Relaxed structures: Li2PtO3

Films of Li2PtO3 with (010) faces were cut to different thicknesses. Each has the bulk's composition, and bare surfaces. The in-plane lattice was held at the bulk's, and all atoms relaxed.

Li2PtO3 (C2/m), relaxed in PBEsol:
{"group": "C2/m", "cell": {"a": 5.198, "b": 8.991, "c": 5.056, "beta": 110.06}, "sites": [["Li", "2a", 0, 0, 0], ["Li", "2d", 0, 0.5, 0.5], ["Li", "4g", 0, 0.3365, 0], ["O", "4i", 0.2312, 0, 0.7349], ["O", "8j", 0.2491, 0.1736, 0.2676], ["Pt", "4h", 0, 0.1667, 0.5]]}

Li2PtO3 (C2/m), relaxed in r2SCAN+rVV10:
{"group": "C2/m", "cell": {"a": 5.178, "b": 8.955, "c": 5.042, "beta": 110.03}, "sites": [["Li", "2a", 0, 0, 0], ["Li", "2d", 0, 0.5, 0.5], ["Li", "4g", 0, 0.338, 0], ["O", "4i", 0.2333, 0, 0.737], ["O", "8j", 0.249, 0.173, 0.2653], ["Pt", "4h", 0, 0.1668, 0.5]]}

The (010) surface of Li2PtO3 (C2/m), 4.5 Å film, relaxed in r2SCAN:
12
Lattice="5.0708 0.0064 0 -1.7818 4.8793 0 0 0 16.1223" pbc="T T F"
O 3.147 1.36 6.644
O 0.142 3.526 6.644
Li 0 0 6.657
Pt 1.644 2.443 6.655
Li 2.535 0.003 8.061
O 0.693 1.058 8.061
Li -0.891 2.44 8.061
O 2.596 3.828 8.061
Li 0 0 9.466
O 3.147 1.36 9.478
Pt 1.644 2.443 9.467
O 0.142 3.526 9.478

The (010) surface of Li2PtO3 (C2/m), 4.5 Å film, relaxed in PBEsol:
12
Lattice="5.0556 -0.0003 0 -1.783 4.8826 0 0 0 16.1223" pbc="T T F"
Li 0 0 6.633
O 3.133 1.354 6.642
O 0.139 3.528 6.642
Pt 1.636 2.441 6.671
Li 2.528 0 8.061
O 0.682 1.048 8.061
Li -0.891 2.441 8.061
O 2.591 3.835 8.061
Li 0 0 9.489
O 3.133 1.354 9.48
Pt 1.636 2.441 9.452
O 0.139 3.528 9.48

The (010) surface of Li2PtO3 (C2/m), 4.5 Å film, relaxed in r2SCAN+rVV10:
12
Lattice="5.0417 0.0035 0 -1.7744 4.8627 0 0 0 16.1223" pbc="T T F"
Li 0 0 6.645
O 3.136 1.35 6.646
O 0.131 3.516 6.646
Pt 1.634 2.433 6.657
Li 2.521 0.002 8.061
O 0.687 1.049 8.061
Li -0.887 2.431 8.061
O 2.58 3.817 8.061
Li 0 0 9.477
O 3.136 1.35 9.476
Pt 1.634 2.433 9.466
O 0.131 3.516 9.476

The (010) surface of Li2PtO3 (C2/m), 9.0 Å film, relaxed in r2SCAN:
24
Lattice="5.0708 0.0064 0 -1.7818 4.8793 0 0 0 20.6179" pbc="T T F"
Pt 1.644 2.443 6.387
O 3.141 1.363 6.46
O 0.148 3.523 6.46
Li 0 0 6.917
Li 2.535 0.003 8.025
Li -0.891 2.44 7.993
O 0.825 1.275 8.163
O 2.464 3.611 8.163
Pt 1.644 2.443 9.545
Li 0 0 9.621
O 3.256 1.212 9.608
O 0.033 3.673 9.608
O 0.924 1.234 11.01
Li -0.891 2.44 10.997
O 2.365 3.652 11.01
Pt 2.535 0.003 11.073
O 3.355 1.171 12.455
O -0.066 3.714 12.455
Li 0 0 12.625
Li 1.644 2.443 12.593
Li -0.891 2.44 13.701
Pt 2.535 0.003 14.231
O 1.039 1.083 14.158
O 2.25 3.802 14.158

The (010) surface of Li2PtO3 (C2/m), 9.0 Å film, relaxed in PBEsol:
24
Lattice="5.0556 -0.0003 0 -1.783 4.8826 0 0 0 20.6179" pbc="T T F"
Pt 1.636 2.441 6.382
O 3.131 1.364 6.455
O 0.142 3.518 6.455
Li 0 0 6.9
Li 2.528 0 8.015
Li -0.891 2.441 7.968
O 0.821 1.277 8.169
O 2.452 3.605 8.169
Pt 1.636 2.441 9.546
Li 0 0 9.626
O 3.239 1.205 9.607
O 0.034 3.677 9.607
O 0.925 1.236 11.011
Li -0.891 2.441 10.992
O 2.347 3.646 11.011
Pt 2.528 0 11.072
O 3.343 1.164 12.449
O -0.071 3.719 12.449
Li 0 0 12.649
Li 1.636 2.441 12.603
Li -0.891 2.441 13.718
Pt 2.528 0 14.236
O 1.033 1.077 14.163
O 2.239 3.805 14.163

The (010) surface of Li2PtO3 (C2/m), 9.0 Å film, relaxed in r2SCAN+rVV10:
24
Lattice="5.0417 0.0035 0 -1.7744 4.8627 0 0 0 20.6179" pbc="T T F"
Pt 1.634 2.433 6.392
O 3.123 1.344 6.475
O 0.144 3.523 6.475
Li 0 0 6.911
Li 2.521 0.002 8.024
Li -0.887 2.431 8.002
O 0.816 1.268 8.167
O 2.451 3.599 8.167
Pt 1.634 2.433 9.547
Li 0 0 9.617
O 3.244 1.205 9.607
O 0.023 3.661 9.607
O 0.911 1.23 11.011
Li -0.887 2.431 11.001
O 2.357 3.637 11.011
Pt 2.521 0.002 11.071
O 3.338 1.167 12.451
O -0.071 3.699 12.451
Li 0 0 12.616
Li 1.634 2.433 12.593
Li -0.887 2.431 13.707
O 1.031 1.091 14.143
O 2.236 3.775 14.143
Pt 2.521 0.002 14.226

The (010) surface of Li2PtO3 (C2/m), 13.5 Å film, relaxed in r2SCAN:
36
Lattice="5.0708 0.0064 0 -1.7818 4.8793 0 0 0 25.1135" pbc="T T F"
Pt 1.644 2.443 6.387
O 3.145 1.368 6.464
O 0.144 3.518 6.464
Li 0 0 6.914
Li 2.535 0.003 8.017
Li -0.891 2.44 8.015
O 0.83 1.27 8.164
O 2.459 3.616 8.164
Pt 1.644 2.443 9.543
Li 0 0 9.612
O 3.266 1.228 9.617
O 0.023 3.657 9.617
O 0.919 1.232 11.006
O 2.37 3.653 11.006
Pt 2.535 0.003 11.055
Li -0.891 2.44 11.09
Li 0 0 12.557
O 3.322 1.13 12.557
Li 1.644 2.443 12.557
O -0.033 3.756 12.557
Li -0.891 2.44 14.023
Pt 2.535 0.003 14.059
O 0.919 1.232 14.108
O 2.37 3.653 14.108
Li 0 0 15.502
O 3.266 1.228 15.496
O 0.023 3.657 15.496
Pt 1.644 2.443 15.571
O 0.83 1.27 16.95
O 2.459 3.616 16.95
Li 2.535 0.003 17.096
Li -0.891 2.44 17.098
Li 0 0 18.199
O 3.145 1.368 18.65
O 0.144 3.518 18.65
Pt 1.644 2.443 18.726

The (010) surface of Li2PtO3 (C2/m), 13.5 Å film, relaxed in PBEsol:
36
Lattice="5.0556 -0.0003 0 -1.783 4.8826 0 0 0 25.1135" pbc="T T F"
Pt 1.636 2.441 6.378
O 3.133 1.368 6.458
O 0.14 3.515 6.458
Li 0 0 6.895
Li 2.528 0 8.006
Li -0.891 2.441 7.99
O 0.826 1.272 8.169
O 2.447 3.611 8.169
Pt 1.636 2.441 9.541
Li 0 0 9.611
O 3.251 1.223 9.617
O 0.022 3.659 9.617
O 0.92 1.234 11.005
O 2.352 3.648 11.005
Pt 2.528 0 11.053
Li -0.891 2.441 11.08
Li 0 0 12.557
O 3.308 1.122 12.557
Li 1.636 2.441 12.557
O -0.035 3.761 12.557
Li -0.891 2.441 14.034
Pt 2.528 0 14.06
O 0.92 1.234 14.109
O 2.352 3.648 14.109
Li 0 0 15.502
O 3.251 1.223 15.497
O 0.022 3.659 15.497
Pt 1.636 2.441 15.573
O 0.826 1.272 16.945
O 2.447 3.611 16.945
Li 2.528 0 17.108
Li -0.891 2.441 17.124
Li 0 0 18.218
O 3.133 1.368 18.656
Pt 1.636 2.441 18.735
O 0.14 3.515 18.656

The (010) surface of Li2PtO3 (C2/m), 13.5 Å film, relaxed in r2SCAN+rVV10:
36
Lattice="5.0417 0.0035 0 -1.7744 4.8627 0 0 0 25.1135" pbc="T T F"
Pt 1.634 2.433 6.399
O 3.127 1.349 6.485
O 0.141 3.517 6.485
Li 0 0 6.915
Li 2.521 0.002 8.025
Li -0.887 2.431 8.03
O 0.821 1.263 8.174
O 2.447 3.603 8.174
Li 0 0 9.616
O 3.254 1.222 9.623
Pt 1.634 2.433 9.551
O 0.013 3.644 9.623
O 0.906 1.228 11.014
O 2.362 3.638 11.014
Pt 2.521 0.002 11.059
Li -0.887 2.431 11.102
Li 0 0 12.557
O 3.306 1.13 12.557
Li 1.634 2.433 12.557
O -0.039 3.736 12.557
Li -0.887 2.431 14.011
Pt 2.521 0.002 14.054
O 0.906 1.228 14.099
O 2.362 3.638 14.099
Li 0 0 15.498
O 3.254 1.222 15.491
O 0.013 3.644 15.491
Pt 1.634 2.433 15.563
O 0.821 1.263 16.939
O 2.447 3.603 16.939
Li 2.521 0.002 17.089
Li -0.887 2.431 17.084
Li 0 0 18.198
O 3.127 1.349 18.629
O 0.141 3.517 18.629
Pt 1.634 2.433 18.714
